Crystal record: GaAl2C (R-3m)

The starting structure is a calculated one from the Alexandria database (agm001951911).

Method
Our DFT code relaxed the cell in r2SCAN, with our DFT code's soft PAW datasets, plane waves to 500 eV, Gaussian smearing of 0.1 eV. A copy was also relaxed with the hybrid HSE06 (our DFT code) and PBEsol (our DFT code).

Computing times, on virtual CPUs of a shared AMD EPYC server
Method | k-points | One run
r2SCAN (our DFT code) | 14×14×14 | 49 s on 1 CPU
r2SCAN (VASP) | 14×14×14 | not given
PBEsol (our DFT code) | 14×14×14 | 30 s on 1 CPU
LAK (VASP) | 14×14×14 | not given
MS0 (VASP) | 14×14×14 | not given
HSE06 (our DFT code) | 11×11×11 | 24 s on 6 CPUs
RPA@r2SCAN (VASP) | n/a | not given
One run is the wall time to compute the 4-atom cell from scratch, at fixed geometry with those k-points, plus any analysis of its bands, orbitals and charges, which differs between methods. The RPA's time for a cell covers about twenty starts of its program, on the primitive cell and several k-meshes, which count as one run.

A machine-learned potential finds that this structure, once disturbed, distorts and gains at least 27 meV per atom. The formation energy's elemental references include diamond-cubic C. HSE06 tends to make a metal's bands too wide and its moments too large, so a GGA is often nearer to measurement. The density of states is a broadened average over interpolated bands, and can be 20% or more from the value at the Fermi level itself.

Structure
The crystal is trigonal (R-3m). Its primitive cell in fractional coordinates:
a, b, c = 3.111, 3.111, 7.216 Å; α, β, γ = 90°, 102.45°, 120°
C 0 0.5 0.5
Al 0.2359 0.118 0.3539
Al 0.7641 0.882 0.6461
Ga 0 0 0

Properties
Property | Method and value
Formation energy (eV/atom) | r2SCAN gives −0.052, HSE06 gives −0.039, PBEsol gives 0.010
Volume per atom (Å³) | r2SCAN gives 14.65, HSE06 gives 14.66, PBEsol gives 14.55
Bulk modulus (GPa) | r2SCAN gives 112, PBEsol gives 109
Density of states at E_F (states/eV per atom) | r2SCAN gives 0.11, HSE06 gives 0.10, PBEsol gives 0.12
Shear modulus (GPa) | r2SCAN gives 60, PBEsol gives 48
Highest phonon at Γ (cm⁻¹) | HSE06 gives 592, PBEsol gives 589

It has no band gap in r2SCAN, and the states at the Fermi level are mainly Ga p. It has none in HSE06 either.

Stability
At 0 K, PBEsol finds no imaginary vibration at the zone centre, though the machine-learned potential MACE-MPA-0 finds almost no stiffness against one strain. The RPA's numerical error is about 5 meV per atom in a crystal with a clear gap and 15 in one without, or at times three times that, so it doesn't resolve smaller differences. In RPA@r2SCAN (VASP), at the r2SCAN geometry, this crystal's formation energy from the elements is −0.094 eV/atom.